MnSi2 (P4/mmm)

MnSi2 was modelled from MnGa2 (P4/mmm) by replacing Ga by Al, then replacing Al by Si.

Method
PBEsol: plane-wave DFT (VASP), gave the structure
PET-OMat-S: machine-learned potential, relaxed for itself
r2SCAN: meta-GGA DFT (VASP), relaxed for itself

Computing times, on virtual CPUs of a shared Intel Xeon server
Method | k-points | One run
PBEsol (VASP) | 9×9×15 | not given
r2SCAN (VASP) | 9×9×15 | not given
TM (VASP) | 9×9×15 | not given
RPA@PBEsol (VASP) | n/a | not given
PET-OMat-S | n/a | under 1 s on 1 CPU
PBEsol+DMFT (w2dynamics) | 20×14×14 | 5.5 min on 8 CPUs
One run is the wall time to compute the 3-atom cell from scratch, at fixed geometry with those k-points, plus any analysis of its bands, orbitals and charges, which differs between methods. The RPA's time for a cell covers about twenty starts of its program, on the primitive cell and several k-meshes, which count as one run. DMFT's k-points and times are for primitive cells, which can have fewer atoms, and one run covers its bands and all the iterations of its loop.

A machine-learned potential finds that this structure, once disturbed, distorts and gains at least 66 meV per atom. The properties listed below are for a state with no moment on Mn. The formation energy's elemental references include antiferromagnetic fcc Mn. The Fermi velocity is from interpolated bands, which at times puts it 10 to 20% too low. The density of states is a broadened average over interpolated bands, and can be 20% or more from the value at the Fermi level itself.

Structure
The crystal is tetragonal (P4/mmm). Its primitive cell in fractional coordinates:
a, b, c = 3.828, 3.828, 2.657 Å; α, β, γ = 90°, 90°, 90°
Mn 0 0 0
Si 0 0.5 0.5
Si 0.5 0 0.5

Properties
Property | PBEsol | PET-OMat-S | r2SCAN
Formation energy (eV/atom) | −0.208 | −0.107 | 0.079
Volume per atom (Å³) | 12.98 | 13.31 | 13.00
Bulk modulus (GPa) | 177 | 168 | 185
Density of states at E_F (states/eV per atom) | 0.61 | n/a | 0.54
Shear modulus (GPa) | 102 | 81 | 109
Debye temperature from elasticity (K) | 653 | 586 | 674
Highest phonon at Γ (cm⁻¹) | 473 | 454 | 473
Mean Fermi velocity (10⁵ m/s) | 5.1 | n/a | 5.4

It has no band gap in PBEsol, and the states at the Fermi level are mainly Mn d. OFR2 in the program VASP has no result, as it failed a test of convergence. Dynamical mean-field theory (PBEsol+DMFT in w2dynamics; U = 6 eV and J = 0.76 eV on Mn d) describes the paramagnet at 600 K. Such results depend on U and J. The paramagnet is a Fermi liquid. It has a mass enhancement of 1.2 and no large unscreened d moment.

Stability
At 0 K, PBEsol finds no imaginary vibration at the zone centre, though PET-OMat-S finds it unstable, with imaginary vibration in a supercell of 48 atoms (down to 234i cm⁻¹). The RPA's numerical error is about 5 meV per atom in a crystal with a clear gap and 15 in one without (40 in a magnetic metal), or at times three times that, so it doesn't resolve smaller differences. Its formation energies count from magnetic elements whose own energies can be 0.1 to 0.2 eV per atom off. In RPA@PBEsol (VASP), at the PBEsol geometry and so with some strain energy, this crystal's formation energy from the elements is 0.032 eV/atom.